Relaxed structures: LiF

Films of LiF with (110) faces were cut to different thicknesses. Each has the bulk's composition, and bare surfaces. The in-plane lattice was held at the bulk's, and all atoms relaxed.

The (110) surface of LiF (Fm-3m), 4.3 Å film, relaxed in r2SCAN (our DFT code):
6
Lattice="2.8216 0 0 0 3.9904 0 0 0 15.8765" pbc="T T F"
F 1.411 0 6.564
Li 1.411 1.995 6.654
Li 0 0 7.938
F 0 1.995 7.938
Li 1.411 1.995 9.223
F 1.411 0 9.312

The (110) surface of LiF (Fm-3m), 4.3 Å film, relaxed in PBE (VASP):
6
Lattice="2.8703 0 0 0 4.0592 0 0 0 15.8765" pbc="T T F"
F 1.435 0 6.54
Li 1.435 2.03 6.64
Li 0 0 7.938
F 0 2.03 7.938
Li 1.435 2.03 9.237
F 1.435 0 9.337

The (110) surface of LiF (Fm-3m), 4.3 Å film, relaxed in rSCAN (GPAW):
6
Lattice="2.8396 0 0 0 4.0158 0 0 0 15.8765" pbc="T T F"
F 1.42 0 6.551
Li 1.42 2.008 6.637
Li 0 0 7.938
F 0 2.008 7.938
Li 1.42 2.008 9.239
F 1.42 0 9.326

The (110) surface of LiF (Fm-3m), 7.2 Å film, relaxed in r2SCAN (our DFT code):
10
Lattice="2.8216 0 0 0 3.9904 0 0 0 18.753" pbc="T T F"
F 1.411 0 6.594
Li 1.411 1.995 6.708
Li 0 0 7.893
F 0 1.995 7.946
F 1.411 0 9.376
Li 1.411 1.995 9.376
F 0 1.995 10.807
Li 0 0 10.86
Li 1.411 1.995 12.045
F 1.411 0 12.159

The (110) surface of LiF (Fm-3m), 7.2 Å film, relaxed in PBE (VASP):
10
Lattice="2.8703 0 0 0 4.0592 0 0 0 18.753" pbc="T T F"
F 1.435 0 6.54
Li 1.435 2.03 6.666
Li 0 0 7.851
F 0 2.03 7.91
F 1.435 0 9.376
Li 1.435 2.03 9.376
F 0 2.03 10.843
Li 0 0 10.902
Li 1.435 2.03 12.087
F 1.435 0 12.213

The (110) surface of LiF (Fm-3m), 7.2 Å film, relaxed in rSCAN (GPAW):
10
Lattice="2.8396 0 0 0 4.0158 0 0 0 18.753" pbc="T T F"
F 1.42 0 6.576
Li 1.42 2.008 6.687
Li 0 0 7.892
F 0 2.008 7.948
F 1.42 0 9.376
Li 1.42 2.008 9.376
F 0 2.008 10.805
Li 0 0 10.861
Li 1.42 2.008 12.066
F 1.42 0 12.177

The (110) surface of LiF (Fm-3m), 10.1 Å film, relaxed in r2SCAN (our DFT code):
14
Lattice="2.8216 0 0 0 3.9904 0 0 0 21.6295" pbc="T T F"
F 1.411 0 6.62
Li 1.411 1.995 6.74
Li 0 0 7.907
F 0 1.995 7.972
F 1.411 0 9.409
Li 1.411 1.995 9.431
Li 0 0 10.815
F 0 1.995 10.815
F 1.411 0 12.22
Li 1.411 1.995 12.199
Li 0 0 13.722
F 0 1.995 13.658
Li 1.411 1.995 14.89
F 1.411 0 15.009

The (110) surface of LiF (Fm-3m), 10.1 Å film, relaxed in PBE (VASP):
14
Lattice="2.8703 0 0 0 4.0592 0 0 0 21.6295" pbc="T T F"
F 1.435 0 6.536
Li 1.435 2.03 6.669
Li 0 0 7.833
F 0 2.03 7.904
F 1.435 0 9.382
Li 1.435 2.03 9.407
Li 0 0 10.815
F 0 2.03 10.815
F 1.435 0 12.247
Li 1.435 2.03 12.223
F 0 2.03 13.725
Li 0 0 13.796
Li 1.435 2.03 14.96
F 1.435 0 15.093

The (110) surface of LiF (Fm-3m), 10.1 Å film, relaxed in rSCAN (GPAW):
14
Lattice="2.8396 0 0 0 4.0158 0 0 0 21.6295" pbc="T T F"
F 1.42 0 6.577
Li 1.42 2.008 6.695
Li 0 0 7.885
F 0 2.008 7.951
F 1.42 0 9.389
Li 1.42 2.008 9.414
Li 0 0 10.815
F 0 2.008 10.815
F 1.42 0 12.24
Li 1.42 2.008 12.215
Li 0 0 13.744
F 0 2.008 13.678
Li 1.42 2.008 14.934
F 1.42 0 15.053

The (110) surface of LiF (Fm-3m), 12.9 Å film, relaxed in r2SCAN (our DFT code):
18
Lattice="2.8216 0 0 0 3.9904 0 0 0 24.506" pbc="T T F"
F 1.411 0 6.647
Li 1.411 1.995 6.768
Li 0 0 7.932
F 0 1.995 7.999
F 1.411 0 9.436
Li 1.411 1.995 9.463
Li 0 0 10.83
F 0 1.995 10.841
F 1.411 0 12.253
Li 1.411 1.995 12.253
Li 0 0 13.676
F 0 1.995 13.665
Li 1.411 1.995 15.043
F 1.411 0 15.07
F 0 1.995 16.507
Li 0 0 16.574
Li 1.411 1.995 17.738
F 1.411 0 17.859

The (110) surface of LiF (Fm-3m), 12.9 Å film, relaxed in PBE (VASP):
18
Lattice="2.8703 0 0 0 4.0592 0 0 0 24.506" pbc="T T F"
F 1.435 0 6.534
Li 1.435 2.03 6.668
Li 0 0 7.828
F 0 2.03 7.902
F 1.435 0 9.381
Li 1.435 2.03 9.411
Li 0 0 10.798
F 0 2.03 10.81
F 1.435 0 12.253
Li 1.435 2.03 12.253
Li 0 0 13.708
F 0 2.03 13.696
F 1.435 0 15.125
Li 1.435 2.03 15.095
F 0 2.03 16.604
Li 0 0 16.678
Li 1.435 2.03 17.837
F 1.435 0 17.972

The (110) surface of LiF (Fm-3m), 12.9 Å film, relaxed in rSCAN (GPAW):
18
Lattice="2.8396 0 0 0 4.0158 0 0 0 24.506" pbc="T T F"
F 1.42 0 6.625
Li 1.42 2.008 6.743
Li 0 0 7.929
F 0 2.008 7.998
F 1.42 0 9.429
Li 1.42 2.008 9.456
Li 0 0 10.829
F 0 2.008 10.841
F 1.42 0 12.253
Li 1.42 2.008 12.253
Li 0 0 13.677
F 0 2.008 13.665
Li 1.42 2.008 15.05
F 1.42 0 15.077
F 0 2.008 16.508
Li 0 0 16.577
Li 1.42 2.008 17.763
F 1.42 0 17.881
